Relaxed structures: Zr4S2Se5Te

In Zr4S2Se5Te, every Zr atom was replaced by Ti or Sn. Each began in the structure of Zr4S2Se5Te, and the atoms and the lattice relaxed within its symmetry.

Zr4S2Se5Te (P3m1), relaxed in LDA (GPAW):
{"group": "P3m1", "cell": {"a": 3.67, "c": 23.87}, "sites": [["S", "1c", "2/3", "1/3", 0.6911], ["S", "1c", "2/3", "1/3", 0.9332], ["Se", "1b", "1/3", "2/3", 0.0589], ["Se", "1b", "1/3", "2/3", 0.5746], ["Se", "1b", "1/3", "2/3", 0.8167], ["Se", "1c", "2/3", "1/3", 0.1752], ["Se", "1c", "2/3", "1/3", 0.4412], ["Te", "1b", "1/3", "2/3", 0.321], ["Zr", "1a", 0, 0, 0.24], ["Zr", "1a", 0, 0, 0.5082], ["Zr", "1a", 0, 0, 0.749], ["Zr", "1a", 0, 0, 0.991]]}

Zr4S2Se5Te (P3m1), relaxed in optPBE-vdW (VASP):
{"group": "P3m1", "cell": {"a": 3.802, "c": 25.383}, "sites": [["S", "1c", "2/3", "1/3", 0.6949], ["S", "1c", "2/3", "1/3", 0.9366], ["Se", "1b", "1/3", "2/3", 0.0549], ["Se", "1b", "1/3", "2/3", 0.5716], ["Se", "1b", "1/3", "2/3", 0.8132], ["Se", "1c", "2/3", "1/3", 0.1788], ["Se", "1c", "2/3", "1/3", 0.4456], ["Te", "1b", "1/3", "2/3", 0.316], ["Zr", "1a", 0, 0, 0.2397], ["Zr", "1a", 0, 0, 0.5087], ["Zr", "1a", 0, 0, 0.7491], ["Zr", "1a", 0, 0, 0.9907]]}

Ti4S2Se5Te (P3m1), relaxed in rev-vdW-DF2 (VASP):
{"group": "P3m1", "cell": {"a": 3.505, "c": 24.234}, "sites": [["S", "1c", "2/3", "1/3", 0.6939], ["S", "1c", "2/3", "1/3", 0.9347], ["Se", "1b", "1/3", "2/3", 0.0557], ["Se", "1b", "1/3", "2/3", 0.5748], ["Se", "1b", "1/3", "2/3", 0.8149], ["Se", "1c", "2/3", "1/3", 0.1765], ["Se", "1c", "2/3", "1/3", 0.4464], ["Te", "1b", "1/3", "2/3", 0.3163], ["Ti", "1a", 0, 0, 0.238], ["Ti", "1a", 0, 0, 0.5106], ["Ti", "1a", 0, 0, 0.7487], ["Ti", "1a", 0, 0, 0.9894]]}

Ti4S2Se5Te (P3m1), relaxed in LDA (GPAW):
{"group": "P3m1", "cell": {"a": 3.432, "c": 23.177}, "sites": [["S", "1c", "2/3", "1/3", 0.6909], ["S", "1c", "2/3", "1/3", 0.9323], ["Se", "1b", "1/3", "2/3", 0.0581], ["Se", "1b", "1/3", "2/3", 0.5761], ["Se", "1b", "1/3", "2/3", 0.8167], ["Se", "1c", "2/3", "1/3", 0.1752], ["Se", "1c", "2/3", "1/3", 0.4432], ["Te", "1b", "1/3", "2/3", 0.3198], ["Ti", "1a", 0, 0, 0.2395], ["Ti", "1a", 0, 0, 0.5098], ["Ti", "1a", 0, 0, 0.7486], ["Ti", "1a", 0, 0, 0.9898]]}

Ti4S2Se5Te (P3m1), relaxed in optPBE-vdW (VASP):
{"group": "P3m1", "cell": {"a": 3.556, "c": 25.079}, "sites": [["S", "1c", "2/3", "1/3", 0.6962], ["S", "1c", "2/3", "1/3", 0.9367], ["Se", "1b", "1/3", "2/3", 0.0533], ["Se", "1b", "1/3", "2/3", 0.573], ["Se", "1b", "1/3", "2/3", 0.8128], ["Se", "1c", "2/3", "1/3", 0.1784], ["Se", "1c", "2/3", "1/3", 0.449], ["Te", "1b", "1/3", "2/3", 0.3136], ["Ti", "1a", 0, 0, 0.2376], ["Ti", "1a", 0, 0, 0.5111], ["Ti", "1a", 0, 0, 0.7488], ["Ti", "1a", 0, 0, 0.9893]]}

Sn4S2Se5Te (P3m1), relaxed in LDA (GPAW):
{"group": "P3m1", "cell": {"a": 3.77, "c": 23.63}, "sites": [["S", "1c", "2/3", "1/3", 0.69], ["S", "1c", "2/3", "1/3", 0.9295], ["Se", "1b", "1/3", "2/3", 0.0569], ["Se", "1b", "1/3", "2/3", 0.5784], ["Se", "1b", "1/3", "2/3", 0.817], ["Se", "1c", "2/3", "1/3", 0.1722], ["Se", "1c", "2/3", "1/3", 0.4439], ["Sn", "1a", 0, 0, 0.2394], ["Sn", "1a", 0, 0, 0.5117], ["Sn", "1a", 0, 0, 0.7506], ["Sn", "1a", 0, 0, 0.9899], ["Te", "1b", "1/3", "2/3", 0.3205]]}

Sn4S2Se5Te (P3m1), relaxed in optPBE-vdW (VASP):
{"group": "P3m1", "cell": {"a": 3.885, "c": 25.393}, "sites": [["S", "1c", "2/3", "1/3", 0.6935], ["S", "1c", "2/3", "1/3", 0.9332], ["Se", "1b", "1/3", "2/3", 0.0536], ["Se", "1b", "1/3", "2/3", 0.5744], ["Se", "1b", "1/3", "2/3", 0.8136], ["Se", "1c", "2/3", "1/3", 0.1764], ["Se", "1c", "2/3", "1/3", 0.4471], ["Sn", "1a", 0, 0, 0.2399], ["Sn", "1a", 0, 0, 0.5111], ["Sn", "1a", 0, 0, 0.7506], ["Sn", "1a", 0, 0, 0.9902], ["Te", "1b", "1/3", "2/3", 0.3165]]}

Ti4S2Se5Te (P3m1), held on the lattice of Zr4S2Se5Te, relaxed in r2SCAN+D3(BJ) (VASP):
{"group": "P3m1", "cell": {"a": 3.776, "c": 24.702}, "sites": [["S", "1c", "2/3", "1/3", 0.7006], ["S", "1c", "2/3", "1/3", 0.9424], ["Se", "1b", "1/3", "2/3", 0.0508], ["Se", "1b", "1/3", "2/3", 0.5673], ["Se", "1b", "1/3", "2/3", 0.8091], ["Se", "1c", "2/3", "1/3", 0.183], ["Se", "1c", "2/3", "1/3", 0.4514], ["Te", "1b", "1/3", "2/3", 0.3095], ["Ti", "1a", 0, 0, 0.237], ["Ti", "1a", 0, 0, 0.5095], ["Ti", "1a", 0, 0, 0.7489], ["Ti", "1a", 0, 0, 0.9905]]}

Ti4S2Se5Te (P3m1), held on the lattice of Zr4S2Se5Te, relaxed in rev-vdW-DF2 (VASP):
{"group": "P3m1", "cell": {"a": 3.749, "c": 24.63}, "sites": [["S", "1c", "2/3", "1/3", 0.6994], ["S", "1c", "2/3", "1/3", 0.9416], ["Se", "1b", "1/3", "2/3", 0.0524], ["Se", "1b", "1/3", "2/3", 0.5686], ["Se", "1b", "1/3", "2/3", 0.8102], ["Se", "1c", "2/3", "1/3", 0.182], ["Se", "1c", "2/3", "1/3", 0.4498], ["Te", "1b", "1/3", "2/3", 0.3112], ["Ti", "1a", 0, 0, 0.2372], ["Ti", "1a", 0, 0, 0.5092], ["Ti", "1a", 0, 0, 0.7482], ["Ti", "1a", 0, 0, 0.9902]]}

Ti4S2Se5Te (P3m1), held on the lattice of Zr4S2Se5Te, relaxed in LDA (GPAW):
{"group": "P3m1", "cell": {"a": 3.67, "c": 23.874}, "sites": [["S", "1c", "2/3", "1/3", 0.6967], ["S", "1c", "2/3", "1/3", 0.9427], ["Se", "1b", "1/3", "2/3", 0.0562], ["Se", "1b", "1/3", "2/3", 0.5664], ["Se", "1b", "1/3", "2/3", 0.8103], ["Se", "1c", "2/3", "1/3", 0.1828], ["Se", "1c", "2/3", "1/3", 0.4448], ["Te", "1b", "1/3", "2/3", 0.3147], ["Ti", "1a", 0, 0, 0.2397], ["Ti", "1a", 0, 0, 0.5058], ["Ti", "1a", 0, 0, 0.7472], ["Ti", "1a", 0, 0, 0.9928]]}

Ti4S2Se5Te (P3m1), held on the lattice of Zr4S2Se5Te, relaxed in optPBE-vdW (VASP):
{"group": "P3m1", "cell": {"a": 3.802, "c": 25.392}, "sites": [["S", "1c", "2/3", "1/3", 0.7015], ["S", "1c", "2/3", "1/3", 0.9429], ["Se", "1b", "1/3", "2/3", 0.05], ["Se", "1b", "1/3", "2/3", 0.5673], ["Se", "1b", "1/3", "2/3", 0.8087], ["Se", "1c", "2/3", "1/3", 0.1836], ["Se", "1c", "2/3", "1/3", 0.4523], ["Te", "1b", "1/3", "2/3", 0.3086], ["Ti", "1a", 0, 0, 0.2368], ["Ti", "1a", 0, 0, 0.5099], ["Ti", "1a", 0, 0, 0.7486], ["Ti", "1a", 0, 0, 0.9897]]}
